Relaxed structures: TaW3N4

One point defect at a time was put into TaW3N4: N vacancy (next to 1 Ta and 5 W); W vacancy (site 1 of 3); C interstitial. The perfect cell has 24 atoms. Its lattice was held, and the atoms relaxed.

TaW3N4 (C2), relaxed in PBE (VASP):
{"group": "C2", "cell": {"a": 5.803, "b": 10.019, "c": 2.893, "beta": 90.0}, "sites": [["N", "4c", 0.2454, 0.6675, 0.5004], ["N", "4c", 0.2487, 0.416, 0], ["Ta", "2b", 0, 0.5006, 0.5], ["W", "2a", 0, 0.2455, 0], ["W", "2a", 0, 0.7509, 0], ["W", "2b", 0, 0.0025, 0.5]]}

A neutral N vacancy (next to 1 Ta and 5 W) in TaW3N4 (C2), 24-atom cell, relaxed in PBE (VASP):
23
Lattice="2.8933 -2.9015 5.0097 -2.8933 2.9015 5.0097 -2.8933 -5.803 0" pbc="T T T"
N -2.895 -4.361 0.848
W -2.889 -5.798 2.482
W -2.874 -2.945 2.542
W -0.022 -2.936 2.537
N -1.446 -7.215 3.336
N -1.444 -1.509 3.347
N -1.435 1.434 3.323
Ta -1.444 -5.756 4.981
Ta 1.44 -5.796 5.006
W -4.331 -2.899 5.013
W -1.45 -2.889 5.024
W 1.436 -2.883 4.995
Ta -1.441 -0.002 4.999
N -2.901 -4.358 5.842
N 0.003 -4.322 5.848
N 0.023 -1.431 5.842
N -2.89 1.453 5.833
N -2.916 -1.441 5.87
W -2.892 -5.803 7.536
W -2.9 -2.891 7.509
W 0.005 -2.903 7.492
N -1.455 -1.463 8.33
N -1.447 -4.351 8.366

A neutral W vacancy (site 1 of 3) in TaW3N4 (C2), 24-atom cell, relaxed in PBE (VASP):
23
Lattice="2.8933 -2.9015 5.0097 -2.8933 2.9015 5.0097 -2.8933 -5.803 0" pbc="T T T"
N -2.9 -4.367 0.833
N 0.007 -1.436 0.833
W -2.887 -2.889 2.531
W -0.006 -2.914 2.531
W 0 0 2.53
N -1.473 -7.195 3.333
N -1.42 1.392 3.333
N -1.453 -4.4 3.354
N -1.441 -1.403 3.354
Ta -1.475 -5.819 5.041
W -4.334 -2.89 4.985
W -1.447 -2.902 4.994
W 1.44 -2.913 4.985
Ta -1.419 0.016 5.041
N -0.017 -4.372 5.849
N -2.889 -4.25 5.805
N -0.004 -1.553 5.805
N -2.876 -1.431 5.849
W -2.91 -2.974 7.507
W 0.017 -2.829 7.507
N -1.416 -4.283 8.336
N -1.477 -1.52 8.336
Ta -1.447 -2.902 10.008

A neutral C interstitial in TaW3N4 (C2), 24-atom cell, relaxed in PBE (VASP):
25
Lattice="2.8933 -2.9015 5.0097 -2.8933 2.9015 5.0097 -2.8933 -5.803 0" pbc="T T T"
Ta -1.434 -2.882 0.074
N -0.007 -1.398 0.952
W -2.906 -5.738 2.549
W -2.865 -2.877 2.594
W 0.022 -2.836 2.619
N -4.357 -4.28 3.342
N -1.45 -4.284 3.325
N -1.493 -7.105 3.423
N -1.391 -1.364 3.438
Ta -1.382 -5.628 5.03
W 1.527 -2.99 5.011
W -1.572 -2.9 4.966
Ta -1.483 0.191 5.044
W -4.356 -2.796 5.089
N -0.03 -7.185 5.912
N -2.939 -4.155 5.885
N -0.009 -2.105 5.895
N -2.864 -1.348 5.938
N 0.082 -4.481 5.998
C 0.02 -0.788 5.976
W 0.012 -3.009 7.65
W -2.91 -2.822 7.562
W -2.939 -5.621 7.708
N -1.469 -4.271 8.433
N -1.418 -1.474 8.364
